Relaxed structures: B4NPAs2

Hydrostatic pressure was applied to B4NPAs2. The atoms and the lattice relaxed at each pressure.

B4NPAs2 (Pmm2), at 1.5 GPa, relaxed in PBE+D3(BJ) (GPAW) (doubtful: the k-mesh, or the interpolation on it, may be too coarse):
{"group": "Pmm2", "cell": {"a": 3.117, "b": 6.608, "c": 5.451}, "sites": [["As", "1a", 0, 0, 0.6621], ["As", "1d", 0.5, 0.5, 0.8405], ["B", "1a", 0, 0, 0.0028], ["B", "1b", 0, 0.5, 0.0602], ["B", "1c", 0.5, 0, 0.4824], ["B", "1d", 0.5, 0.5, 0.4606], ["N", "1b", 0, 0.5, 0.3325], ["P", "1c", 0.5, 0, 0.159]]}

B4NPAs2 (Pmm2), at 3 GPa, relaxed in PBE+D3(BJ) (GPAW) (doubtful: the k-mesh, or the interpolation on it, may be too coarse):
{"group": "Pmm2", "cell": {"a": 3.109, "b": 6.328, "c": 5.445}, "sites": [["As", "1a", 0, 0, 0.6542], ["As", "1d", 0.5, 0.5, 0.8483], ["B", "1a", 0, 0, 0.9951], ["B", "1b", 0, 0.5, 0.0685], ["B", "1c", 0.5, 0, 0.4746], ["B", "1d", 0.5, 0.5, 0.4676], ["N", "1b", 0, 0.5, 0.3403], ["P", "1c", 0.5, 0, 0.1514]]}

B4NPAs2 (Pmm2), at 4.5 GPa, relaxed in PBE+D3(BJ) (GPAW) (doubtful: the k-mesh, or the interpolation on it, may be too coarse):
{"group": "Pmm2", "cell": {"a": 3.101, "b": 6.191, "c": 5.436}, "sites": [["As", "1a", 0, 0, 0.6558], ["As", "1d", 0.5, 0.5, 0.8465], ["B", "1a", 0, 0, 0.9968], ["B", "1b", 0, 0.5, 0.0669], ["B", "1c", 0.5, 0, 0.4761], ["B", "1d", 0.5, 0.5, 0.4657], ["N", "1b", 0, 0.5, 0.339], ["P", "1c", 0.5, 0, 0.1532]]}

B4NPAs2 (Pmm2), at 6 GPa, relaxed in PBE+D3(BJ) (GPAW) (doubtful: the k-mesh, or the interpolation on it, may be too coarse):
{"group": "Pmm2", "cell": {"a": 3.094, "b": 6.063, "c": 5.428}, "sites": [["As", "1a", 0, 0, 0.657], ["As", "1d", 0.5, 0.5, 0.8454], ["B", "1a", 0, 0, 0.9978], ["B", "1b", 0, 0.5, 0.0661], ["B", "1c", 0.5, 0, 0.477], ["B", "1d", 0.5, 0.5, 0.4641], ["N", "1b", 0, 0.5, 0.3381], ["P", "1c", 0.5, 0, 0.1544]]}
